Hexagonal W4NiGaC2 from first principles

This crystal was modelled from V4NiGaC2 (P-6m2) by replacing V by W.

Our DFT code relaxed the cell in r2SCAN, with our DFT code's soft PAW datasets, plane waves to 500 eV, Gaussian smearing of 0.1 eV. A copy was also relaxed with the hybrid HSE06 (our DFT code), PBEsol (our DFT code) and the machine-learned potential MACE-MPA-0.

Computing times, on virtual CPUs of a shared AMD EPYC server
Method | k-points | One run
r2SCAN (our DFT code) | 14×14×3 | 68 s on 1 CPU
r2SCAN (GPAW) | 14×14×3 | not given
PBEsol (our DFT code) | 14×14×3 | 31 s on 1 CPU
r2SCAN+rVV10 (our DFT code) | 14×14×3 | 41 s on 1 CPU
MS1 (VASP) | 14×14×3 | not given
HSE06 (our DFT code) | 11×11×3 | 68 s on 6 CPUs
HSE12s (our DFT code) | 11×11×3 | 54 s on 6 CPUs
MACE-MPA-0 | n/a | under 1 s on 1 CPU
One run is the wall time to compute the 8-atom cell from scratch, at fixed geometry with those k-points, plus any analysis of its bands, orbitals and charges, which differs between methods.

The properties listed below are for a state with no moment on Ni. The formation energy's elemental references include diamond-cubic C. HSE06 tends to make a metal's bands too wide and its moments too large, so a GGA is often nearer to measurement. The density of states is a broadened average over interpolated bands, and can be 20% or more from the value at the Fermi level itself. A review of the runs doubts the density of states, as the average over energy may be far from the value at the Fermi level itself, and can even change the other way.

Property | r2SCAN | HSE06 | PBEsol | MACE-MPA-0
Formation energy (eV/atom) | 0.153 | 0.179 | 0.087 | 0.048
Volume per atom (Å³) | 12.88 | 12.80 | 12.73 | 12.63
Bulk modulus (GPa) | n/a | 256 | 251 | 258
Density of states at E_F (states/eV per atom) | 0.64 | 0.42 | 0.68 | n/a
Shear modulus (GPa) | n/a | 107 | 99 | 84
Debye temperature from elasticity (K) | n/a | 388 | 373 | 345
Highest phonon at Γ (cm⁻¹) | n/a | 683 | 675 | 433

It has no band gap in r2SCAN, and the states at the Fermi level are mainly W d and Ni d. It has none in HSE06 or HSE12s either.

At 0 K, PBEsol finds an imaginary vibration in a supercell of 400 atoms, which may only come from too few k-points, though HSE06 finds no imaginary vibration at the zone centre. In r2SCAN it is unstable against its elements.

The crystal is hexagonal (P-6m2). Its primitive cell in POSCAR format:
W4NiGaC2
1.0
3.0599 0 0
-1.5299 2.6499 0
0 0 12.7074
C W Ni Ga
2 4 1 1
Direct
0.6667 0.3333 0.2423
0.6667 0.3333 0.7577
0 0 0.3325
0 0 0.6675
0.3333 0.6667 0.151
0.3333 0.6667 0.849
0 0 0
0.3333 0.6667 0.5